Relaxed structures: TiAl

In TiAl, one Al atom in 16 was replaced by Ni, As or Hg. All runs used one cell of 32 atoms, in which the atoms and the lattice relaxed.

Ni substituting for Al in TiAl (P4/mmm), 1 in 16, relaxed in r2SCAN (our DFT code):
{"group": "I4/mmm", "cell": {"a": 11.192, "c": 8.102}, "sites": [["Al", "2b", 0, 0, 0.5], ["Al", "4c", 0, 0.5, 0], ["Al", "8h", 0.2489, 0.2489, 0.5], ["Al", "8i", 0, 0.2438, 0], ["Al", "8j", 0, 0.2494, 0.5], ["Ni", "2a", 0, 0, 0], ["Ti", "16k", 0.1253, 0.3747, 0.25], ["Ti", "16m", 0.124, 0.124, 0.2478]]}

Ni substituting for Al in TiAl (P4/mmm), 1 in 16, relaxed in PBEsol (our DFT code):
{"group": "I4/mmm", "cell": {"a": 11.116, "c": 8.065}, "sites": [["Al", "2b", 0, 0, 0.5], ["Al", "4c", 0, 0.5, 0], ["Al", "8h", 0.249, 0.249, 0.5], ["Al", "8i", 0, 0.2434, 0], ["Al", "8j", 0, 0.2496, 0.5], ["Ni", "2a", 0, 0, 0], ["Ti", "16k", 0.1253, 0.3747, 0.25], ["Ti", "16m", 0.1241, 0.1241, 0.2479]]}

Ni substituting for Al in TiAl (P4/mmm), 1 in 16, relaxed in BEEF-vdW (VASP):
{"group": "I4/mmm", "cell": {"a": 11.222, "c": 8.122}, "sites": [["Al", "2b", 0, 0, 0.5], ["Al", "4c", 0, 0.5, 0], ["Al", "8h", 0.2491, 0.2491, 0.5], ["Al", "8i", 0, 0.2444, 0], ["Al", "8j", 0, 0.2497, 0.5], ["Ni", "2a", 0, 0, 0], ["Ti", "16k", 0.1252, 0.3748, 0.25], ["Ti", "16m", 0.1243, 0.1243, 0.2485]]}

Ni substituting for Al in TiAl (P4/mmm), 1 in 16, relaxed in r2SCAN+rVV10 (our DFT code):
{"group": "I4/mmm", "cell": {"a": 11.168, "c": 8.088}, "sites": [["Al", "2b", 0, 0, 0.5], ["Al", "4c", 0, 0.5, 0], ["Al", "8h", 0.2488, 0.2488, 0.5], ["Al", "8i", 0, 0.2439, 0], ["Al", "8j", 0, 0.2494, 0.5], ["Ni", "2a", 0, 0, 0], ["Ti", "16k", 0.1253, 0.3747, 0.25], ["Ti", "16m", 0.124, 0.124, 0.2476]]}

Ni substituting for Al in TiAl (P4/mmm), 1 in 16, relaxed in HSE06 (our DFT code):
{"group": "I4/mmm", "cell": {"a": 11.183, "c": 8.104}, "sites": [["Al", "2b", 0, 0, 0.5], ["Al", "4c", 0, 0.5, 0], ["Al", "8h", 0.2491, 0.2491, 0.5], ["Al", "8i", 0, 0.2426, 0], ["Al", "8j", 0, 0.2496, 0.5], ["Ni", "2a", 0, 0, 0], ["Ti", "16k", 0.1252, 0.3748, 0.25], ["Ti", "16m", 0.124, 0.124, 0.2489]]}

As substituting for Al in TiAl (P4/mmm), 1 in 16, relaxed in r2SCAN (our DFT code):
{"group": "I4/mmm", "cell": {"a": 11.239, "c": 8.101}, "sites": [["Al", "2b", 0, 0, 0.5], ["Al", "4c", 0, 0.5, 0], ["Al", "8h", 0.2477, 0.2477, 0.5], ["Al", "8i", 0, 0.2571, 0], ["Al", "8j", 0, 0.2482, 0.5], ["As", "2a", 0, 0, 0], ["Ti", "16k", 0.1258, 0.3742, 0.25], ["Ti", "16m", 0.1241, 0.1241, 0.2432]]}

As substituting for Al in TiAl (P4/mmm), 1 in 16, relaxed in PBEsol (our DFT code):
{"group": "I4/mmm", "cell": {"a": 11.18, "c": 8.037}, "sites": [["Al", "2b", 0, 0, 0.5], ["Al", "4c", 0, 0.5, 0], ["Al", "8h", 0.2475, 0.2475, 0.5], ["Al", "8i", 0, 0.2569, 0], ["Al", "8j", 0, 0.2478, 0.5], ["As", "2a", 0, 0, 0], ["Ti", "16k", 0.1259, 0.3741, 0.25], ["Ti", "16m", 0.1239, 0.1239, 0.2417]]}

As substituting for Al in TiAl (P4/mmm), 1 in 16, relaxed in BEEF-vdW (VASP):
{"group": "I4/mmm", "cell": {"a": 11.269, "c": 8.115}, "sites": [["Al", "2b", 0, 0, 0.5], ["Al", "4c", 0, 0.5, 0], ["Al", "8h", 0.2479, 0.2479, 0.5], ["Al", "8i", 0, 0.257, 0], ["Al", "8j", 0, 0.2482, 0.5], ["As", "2a", 0, 0, 0], ["Ti", "16k", 0.1258, 0.3742, 0.25], ["Ti", "16m", 0.1242, 0.1242, 0.2434]]}

As substituting for Al in TiAl (P4/mmm), 1 in 16, relaxed in r2SCAN+rVV10 (our DFT code):
{"group": "I4/mmm", "cell": {"a": 11.217, "c": 8.084}, "sites": [["Al", "2b", 0, 0, 0.5], ["Al", "4c", 0, 0.5, 0], ["Al", "8h", 0.2477, 0.2477, 0.5], ["Al", "8i", 0, 0.257, 0], ["Al", "8j", 0, 0.2482, 0.5], ["As", "2a", 0, 0, 0], ["Ti", "16k", 0.1258, 0.3742, 0.25], ["Ti", "16m", 0.124, 0.124, 0.2431]]}

As substituting for Al in TiAl (P4/mmm), 1 in 16, relaxed in HSE06 (our DFT code):
{"group": "I4/mmm", "cell": {"a": 11.223, "c": 8.1}, "sites": [["Al", "2b", 0, 0, 0.5], ["Al", "4c", 0, 0.5, 0], ["Al", "8h", 0.2475, 0.2475, 0.5], ["Al", "8i", 0, 0.257, 0], ["Al", "8j", 0, 0.2482, 0.5], ["As", "2a", 0, 0, 0], ["Ti", "16k", 0.1258, 0.3742, 0.25], ["Ti", "16m", 0.1241, 0.1241, 0.2422]]}

Hg substituting for Al in TiAl (P4/mmm), 1 in 16, relaxed in r2SCAN (our DFT code):
{"group": "I4/mmm", "cell": {"a": 11.25, "c": 8.173}, "sites": [["Al", "2b", 0, 0, 0.5], ["Al", "4c", 0, 0.5, 0], ["Al", "8h", 0.2482, 0.2482, 0], ["Al", "8i", 0, 0.2502, 0], ["Al", "8j", 0, 0.2518, 0.5], ["Hg", "2a", 0, 0, 0], ["Ti", "16k", 0.1249, 0.3751, 0.25], ["Ti", "16m", 0.1266, 0.1266, 0.2588]]}

Hg substituting for Al in TiAl (P4/mmm), 1 in 16, relaxed in PBEsol (our DFT code):
{"group": "I4/mmm", "cell": {"a": 11.169, "c": 8.142}, "sites": [["Al", "2b", 0, 0, 0.5], ["Al", "4c", 0, 0.5, 0], ["Al", "8h", 0.2478, 0.2478, 0], ["Al", "8i", 0, 0.2495, 0], ["Al", "8j", 0, 0.2521, 0.5], ["Hg", "2a", 0, 0, 0], ["Ti", "16k", 0.1248, 0.3752, 0.25], ["Ti", "16m", 0.1267, 0.1267, 0.2598]]}

Hg substituting for Al in TiAl (P4/mmm), 1 in 16, relaxed in BEEF-vdW (VASP):
{"group": "I4/mmm", "cell": {"a": 11.275, "c": 8.211}, "sites": [["Al", "2b", 0, 0, 0.5], ["Al", "4c", 0, 0.5, 0], ["Al", "8h", 0.2475, 0.2475, 0], ["Al", "8i", 0, 0.2511, 0], ["Al", "8j", 0, 0.2523, 0.5], ["Hg", "2a", 0, 0, 0], ["Ti", "16k", 0.1247, 0.3753, 0.25], ["Ti", "16m", 0.127, 0.127, 0.2605]]}

Hg substituting for Al in TiAl (P4/mmm), 1 in 16, relaxed in r2SCAN+rVV10 (our DFT code):
{"group": "I4/mmm", "cell": {"a": 11.228, "c": 8.156}, "sites": [["Al", "2b", 0, 0, 0.5], ["Al", "4c", 0, 0.5, 0], ["Al", "8h", 0.2483, 0.2483, 0], ["Al", "8i", 0, 0.2502, 0], ["Al", "8j", 0, 0.2517, 0.5], ["Hg", "2a", 0, 0, 0], ["Ti", "16k", 0.1248, 0.3752, 0.25], ["Ti", "16m", 0.1265, 0.1265, 0.2585]]}

Hg substituting for Al in TiAl (P4/mmm), 1 in 16, relaxed in HSE06 (our DFT code):
{"group": "I4/mmm", "cell": {"a": 11.24, "c": 8.174}, "sites": [["Al", "2b", 0, 0, 0.5], ["Al", "4c", 0, 0.5, 0], ["Al", "8h", 0.2483, 0.2483, 0], ["Al", "8i", 0, 0.2501, 0], ["Al", "8j", 0, 0.2516, 0.5], ["Hg", "2a", 0, 0, 0], ["Ti", "16k", 0.1251, 0.3749, 0.25], ["Ti", "16m", 0.1264, 0.1264, 0.2592]]}
